Orthorhombic V2Pd3Au3 from first principles

V2Pd3Au3 was derived from VPd3 (Pm-3m) by replacing 50% of the Pd by Au in an ordered pattern.

The geometry is from r2SCAN (our DFT code, 500 eV cutoff) under symmetry constraints. Single-point runs followed with the hybrid HSE06 (our DFT code). Values from PBEsol (our DFT code) follow a separate relaxation.

Computing times, on virtual CPUs of a shared AMD EPYC server
Method | k-points | One run
r2SCAN (our DFT code) | 9×9×9 | 2.7 min on 2 CPUs
PBEsol (our DFT code) | 9×9×9 | 2.4 min on 1 CPU
r2SCAN (our DFT code, second run) | 9×9×9 | 2.5 min on 2 CPUs
OFR2 (VASP) | 9×9×9 | not given
HSE06 (our DFT code) | 7×7×7 | 1.8 min on 16 CPUs
HSEsol (our DFT code) | 7×7×7 | 88 s on 16 CPUs
PBEsol+DMFT (w2dynamics) | 8×8×8 | not given
One run is the wall time to compute the 8-atom cell from scratch, at fixed geometry with those k-points, plus any analysis of its bands, orbitals and charges, which differs between methods. DMFT's k-points and times are for primitive cells, which can have fewer atoms, and one run covers its bands and all the iterations of its loop.

HSE06 tends to make a metal's bands too wide and its moments too large, so a GGA is often nearer to measurement. The density of states is a broadened average over interpolated bands, and can be 20% or more from the value at the Fermi level itself. Bulk V2Pd3Au3 was computed with parallel spins. At its relaxed geometry under PBEsol, the lower of two antiparallel starts ends within 15 meV per magnetic atom, so the true order is left open.

The crystal is orthorhombic (Fmmm). Its primitive cell in JSON:
{"lattice_angstrom": [[3.9243, 0.0, 3.9898], [0.0, 4.0559, 3.9898], [-3.9243, 0.0, 3.9898]], "species": ["V", "V", "Au", "Au", "Au", "Pd", "Pd", "Pd"], "fractional": [[0.0, 0.0, 0.0], [0.5, 0.0, 0.5], [0.0, 0.5, 0.0], [0.5, 0.5, 0.5], [0.0, 0.5, 0.5], [0.5, 0.0, 0.0], [0.0, 0.0, 0.5], [0.5, 0.5, 0.0]]}

At 0 K, PBEsol finds no imaginary vibration at the zone centre, though the machine-learned potential SevenNet-0 finds it unstable, with imaginary vibration at the zone centre (down to 68i cm⁻¹).

Method | Formation energy (eV/atom) | Spin moment per atom (μB) | Volume per atom (Å³) | Density of states within 0.4 eV of E_F (states/eV per atom)
r2SCAN | −0.183 | 0.66 | 15.88 | 0.61
HSE06 | n/a | 0.68 | n/a | 0.21
PBEsol | −0.092 | 0.65 | 15.26 | 1.06

It has no band gap in r2SCAN. It has none in HSE06 or HSEsol either. r2SCAN in the program GPAW has no result, as it didn't converge within the allowed steps. Dynamical mean-field theory (PBEsol+DMFT in w2dynamics; U = 5.1 eV and J = 0.7 eV on Pd d; U = 4.9 eV and J = 0.64 eV on V d) describes the paramagnet at 600 K. Such results depend on U and J. The paramagnet is a metal whose carriers scatter strongly off the large moments of V, so no mass enhancement is given. It has unscreened d moments of up to 2.9 μB.